Computed properties of MgBiSbO6 (P42nm)

This crystal was modelled from MgBi2O6 (P42/mnm) by replacing 50% of the Bi by Sb in an ordered pattern.

We optimised the atoms and lattice with plane-wave r2SCAN in our DFT code, keeping the symmetry. We then ran the hybrid HSE03 (VASP) on the result. For comparison we relaxed it with PBEsol (our DFT code).

Computing times, on virtual CPUs of a shared Intel Xeon (Granite Rapids) server
Method | k-points | One run
r2SCAN (our DFT code) | 4×4×2 | 88 s on 1 CPU
r2SCAN (VASP) | 4×4×2 | not given
PBEsol (our DFT code) | 4×4×2 | 45 s on 1 CPU
r2SCAN+D3(BJ) (our DFT code) | 4×4×2 | 39 s on 1 CPU
HSE03 (VASP) | 2×2×1 | not given
One run is the wall time to compute the 18-atom cell from scratch, at fixed geometry with those k-points, plus any analysis of its bands, orbitals and charges, which differs between methods.

Spin-orbit coupling is left out of the properties listed below, though the crystal holds Bi.

Property | r2SCAN | HSE03 | PBEsol
Band gap (eV) | 0.77 | 1.52 | 0.18
Formation energy (eV/atom) | −1.667 | n/a | −1.557
Volume per atom (Å³) | 11.96 | n/a | 12.06
Bulk modulus (GPa) | 162 | n/a | 151
Harmonic-mean electron mass (m_e) | 0.249 | n/a | n/a
Harmonic-mean hole mass (m_e) | 1.55 | n/a | n/a

In r2SCAN the gap is direct; the valence edge is mainly O p; the conduction edge is mainly O p and Bi s. In VASP, r2SCAN gives a band gap of 0.69 eV.

At 0 K, PBEsol finds no imaginary vibration at the zone centre.

The crystal is tetragonal (P42nm). Its primitive cell in extended XYZ format, in Å:
18
Lattice="4.7574 0 0 0 4.7574 0 0 0 9.5099" pbc="T T T"
O 3.273 3.273 6.394
O 1.484 1.484 6.394
O 3.345 3.345 3.186
O 0.895 3.863 1.639
O 3.863 0.895 1.639
O 3.791 0.966 7.941
O 1.46 1.46 9.437
O 0.919 3.839 4.682
O 3.839 0.919 4.682
O 3.297 3.297 9.437
O 1.412 1.412 3.186
O 0.966 3.791 7.941
Mg 0 0 9.509
Mg 2.379 2.379 4.754
Sb 2.379 2.379 7.922
Sb 0 0 3.167
Bi 2.379 2.379 1.596
Bi 0 0 6.351

Mg has 6 O at 2.07 to 2.08 Å; Bi has 6 O at 2.10 to 2.12 Å; Sb has 6 O at 1.98 to 2.00 Å.